Relaxed structures: In2Al3P4As

In In2Al3P4As, one In atom in 6 was replaced by Cd or Hf. All runs used one cell of 30 atoms, in which the atoms and the lattice relaxed.

In2Al3P4As (Cm), relaxed in PBEsol (VASP):
{"group": "Cm", "cell": {"a": 6.938, "b": 20.016, "c": 4.009, "beta": 125.29}, "sites": [["Al", "2a", 0.4894, 0.5, 0.9896], ["Al", "4b", 0.0016, 0.201, 0.0017], ["As", "2a", 0.2349, 0, 0.7349], ["In", "4b", 0.0033, 0.394, 0.0031], ["P", "4b", 0.2333, 0.2078, 0.7333], ["P", "4b", 0.2747, 0.3985, 0.7746]]}

Cd substituting for In in In2Al3P4As (Cm), 1 in 6, relaxed in PBEsol (VASP):
30
Lattice="-4.0015 0.0012 -5.6814 -7.9688 -0.0024 5.6573 2.0018 10.0092 2.838" pbc="T T T"
P -3.98 2.025 -4.404
In -5.982 2.131 -2.867
Al -2.024 5.997 -2.852
In -2.007 2.113 -2.823
Al -2.032 9.998 -2.776
P -1.974 7.98 -1.579
As -9.983 0.001 -1.359
As -5.976 0.002 -1.355
P -5.992 4.159 -1.332
P -1.987 4.168 -1.325
Al -7.992 4.029 -0.021
Al -3.989 4.027 -0.022
Al -0.003 4.031 0.01
In -3.963 7.887 -0.039
Al -3.972 0.004 0.053
P -7.982 2.034 1.264
P -3.983 2.037 1.272
P 0.005 5.839 1.52
P -7.981 5.858 1.493
P -3.98 5.855 1.498
As 0.008 9.979 1.467
In -5.987 2.127 2.814
Al -5.983 6.005 2.812
Al -1.978 5.982 2.817
Al -5.984 10.004 2.892
P -5.981 7.985 4.088
P -1.978 7.979 4.108
P -5.979 4.167 4.332
Cd -7.974 7.835 5.644
In -4.002 7.888 5.638

Hf substituting for In in In2Al3P4As (Cm), 1 in 6, spin-polarized, relaxed in PBEsol (VASP):
30
Lattice="-4.0064 0.0035 -5.6699 -8.0107 0.0041 5.6685 1.9969 9.9876 2.8332" pbc="T T T"
Al -4.024 0.01 -5.63
P -4.012 2.031 -4.402
In -6.005 2.135 -2.852
P -1.928 7.979 -1.546
As -10.033 0.016 -1.354
As -6.011 0.011 -1.329
P -6.013 4.157 -1.308
P -1.998 4.154 -1.313
Al -8.033 0.019 0.036
Al -8.023 4.021 -0.017
Al -4.004 4.025 -0.008
In -3.977 7.876 -0.012
Al -4.016 0.006 0.071
P -8.021 2.033 1.271
P -4.001 2.036 1.279
P -8.017 5.841 1.501
P -4 5.842 1.52
As -0.039 9.935 1.46
P -0.006 5.823 1.553
In -10.023 2.131 2.808
In -6.014 2.136 2.802
Al -9.99 5.984 2.839
Al -6.019 5.975 2.801
Al -2.019 5.974 2.846
P -6.055 7.969 4.102
P -1.99 7.966 4.131
P -6.015 4.166 4.34
In -4.014 7.872 5.644
Al -8.012 4.023 5.655
Hf -7.992 7.81 5.669
